Relaxed structures: Cs2Se3

In Cs2Se3, every Se atom was replaced by S or Te. Each began in the structure of Cs2Se3, and the atoms and the lattice relaxed within its symmetry.

Cs2S3 (Cmc21), held on the lattice of Cs2Se3, relaxed in PBEsol (VASP):
{"group": "Cmc2_1", "cell": {"a": 7.742, "b": 11.564, "c": 8.037}, "sites": [["Cs", "4a", 0, 0.1077, 0.9449], ["Cs", "4a", 0, 0.4056, 0.1944], ["S", "4a", 0, 0.1874, 0.481], ["S", "8b", 0.2193, 0.152, 0.3393]]}
